Relaxed structures: SrPdO3

Biaxial strain was applied to SrPdO3 in the (010) plane. Positive strain is tensile. Indices refer to the conventional cell of the ordered crystal (C2/m). The atoms and the rest of the lattice relaxed, so that the only stress is the imposed one.

SrPdO3 (C2/m), relaxed in LDA (SIESTA):
{"group": "C2/m", "cell": {"a": 9.415, "b": 5.299, "c": 5.303, "beta": 103.85}, "sites": [["O", "4i", 0.1635, 0, 0.8215], ["O", "8j", 0.0821, 0.243, 0.2886], ["Pd", "2a", 0, 0, 0], ["Pd", "2c", 0, 0, 0.5], ["Sr", "4i", 0.1707, 0.5, 0.7283]]}

SrPdO3 (C2/m), -1% biaxial strain in the (010) plane, relaxed in r2SCAN (our DFT code):
{"group": "C2/m", "cell": {"a": 9.577, "b": 5.471, "c": 5.282, "beta": 104.44}, "sites": [["O", "4i", 0.1628, 0, 0.825], ["O", "8j", 0.0816, 0.2387, 0.2907], ["Pd", "2a", 0, 0, 0], ["Pd", "2c", 0, 0, 0.5], ["Sr", "4i", 0.1708, 0.5, 0.7248]]}

SrPdO3 (C2/m), -1% biaxial strain in the (010) plane, relaxed in PBEsol (our DFT code):
{"group": "C2/m", "cell": {"a": 9.509, "b": 5.417, "c": 5.29, "beta": 104.91}, "sites": [["O", "4i", 0.1635, 0, 0.8267], ["O", "8j", 0.0819, 0.2396, 0.2916], ["Pd", "2a", 0, 0, 0], ["Pd", "2c", 0, 0, 0.5], ["Sr", "4i", 0.1716, 0.5, 0.7232]]}

SrPdO3 (C2/m), -1% biaxial strain in the (010) plane, relaxed in LDA (SIESTA):
{"group": "C2/m", "cell": {"a": 9.321, "b": 5.335, "c": 5.25, "beta": 103.85}, "sites": [["O", "4i", 0.1654, 0, 0.8216], ["O", "8j", 0.0827, 0.243, 0.2887], ["Pd", "2a", 0, 0, 0], ["Pd", "2c", 0, 0, 0.5], ["Sr", "4i", 0.1694, 0.5, 0.7288]]}

SrPdO3 (C2/m), +1% biaxial strain in the (010) plane, relaxed in r2SCAN (our DFT code):
{"group": "C2/m", "cell": {"a": 9.771, "b": 5.398, "c": 5.388, "beta": 104.44}, "sites": [["O", "4i", 0.159, 0, 0.8245], ["O", "8j", 0.0806, 0.2386, 0.2908], ["Pd", "2a", 0, 0, 0], ["Pd", "2c", 0, 0, 0.5], ["Sr", "4i", 0.1734, 0.5, 0.7236]]}

SrPdO3 (C2/m), +1% biaxial strain in the (010) plane, relaxed in PBEsol (our DFT code):
{"group": "C2/m", "cell": {"a": 9.701, "b": 5.342, "c": 5.397, "beta": 104.91}, "sites": [["O", "4i", 0.1595, 0, 0.8261], ["O", "8j", 0.0808, 0.2395, 0.2917], ["Pd", "2a", 0, 0, 0], ["Pd", "2c", 0, 0, 0.5], ["Sr", "4i", 0.1742, 0.5, 0.7221]]}

SrPdO3 (C2/m), +1% biaxial strain in the (010) plane, relaxed in LDA (SIESTA):
{"group": "C2/m", "cell": {"a": 9.509, "b": 5.264, "c": 5.356, "beta": 103.85}, "sites": [["O", "4i", 0.1615, 0, 0.8213], ["O", "8j", 0.0814, 0.243, 0.2886], ["Pd", "2a", 0, 0, 0], ["Pd", "2c", 0, 0, 0.5], ["Sr", "4i", 0.172, 0.5, 0.7277]]}

SrPdO3 (C2/m), +2% biaxial strain in the (010) plane, relaxed in r2SCAN (our DFT code):
{"group": "C2/m", "cell": {"a": 9.867, "b": 5.364, "c": 5.442, "beta": 104.44}, "sites": [["O", "4i", 0.1572, 0, 0.8241], ["O", "8j", 0.0801, 0.2385, 0.2909], ["Pd", "2a", 0, 0, 0], ["Pd", "2c", 0, 0, 0.5], ["Sr", "4i", 0.1747, 0.5, 0.7227]]}

SrPdO3 (C2/m), +2% biaxial strain in the (010) plane, relaxed in PBEsol (our DFT code):
{"group": "C2/m", "cell": {"a": 9.797, "b": 5.308, "c": 5.451, "beta": 104.91}, "sites": [["O", "4i", 0.1576, 0, 0.8257], ["O", "8j", 0.0803, 0.2394, 0.2917], ["Pd", "2a", 0, 0, 0], ["Pd", "2c", 0, 0, 0.5], ["Sr", "4i", 0.1756, 0.5, 0.7213]]}

SrPdO3 (C2/m), +2% biaxial strain in the (010) plane, relaxed in LDA (SIESTA):
{"group": "C2/m", "cell": {"a": 9.603, "b": 5.23, "c": 5.409, "beta": 103.85}, "sites": [["O", "4i", 0.1595, 0, 0.8212], ["O", "8j", 0.0806, 0.2429, 0.2886], ["Pd", "2a", 0, 0, 0], ["Pd", "2c", 0, 0, 0.5], ["Sr", "4i", 0.1732, 0.5, 0.7269]]}

SrPdO3 (C2/m), +2% biaxial strain in the (010) plane, other dimensions held, relaxed in r2SCAN (our DFT code):
{"group": "C2/m", "cell": {"a": 9.867, "b": 5.433, "c": 5.442, "beta": 104.44}, "sites": [["O", "4i", 0.1573, 0, 0.8242], ["O", "8j", 0.0799, 0.2364, 0.2911], ["Pd", "2a", 0, 0, 0], ["Pd", "2c", 0, 0, 0.5], ["Sr", "4i", 0.1746, 0.5, 0.7222]]}

SrPdO3 (C2/m), +2% biaxial strain in the (010) plane, other dimensions held, relaxed in PBEsol (our DFT code):
{"group": "C2/m", "cell": {"a": 9.797, "b": 5.378, "c": 5.451, "beta": 104.91}, "sites": [["O", "4i", 0.1577, 0, 0.8258], ["O", "8j", 0.0801, 0.2372, 0.2919], ["Pd", "2a", 0, 0, 0], ["Pd", "2c", 0, 0, 0.5], ["Sr", "4i", 0.1755, 0.5, 0.7208]]}

SrPdO3 (C2/m), +2% biaxial strain in the (010) plane, other dimensions held, relaxed in LDA (SIESTA):
{"group": "C2/m", "cell": {"a": 9.603, "b": 5.3, "c": 5.409, "beta": 103.85}, "sites": [["O", "4i", 0.1596, 0, 0.8211], ["O", "8j", 0.0804, 0.2407, 0.2887], ["Pd", "2a", 0, 0, 0], ["Pd", "2c", 0, 0, 0.5], ["Sr", "4i", 0.1728, 0.5, 0.7268]]}
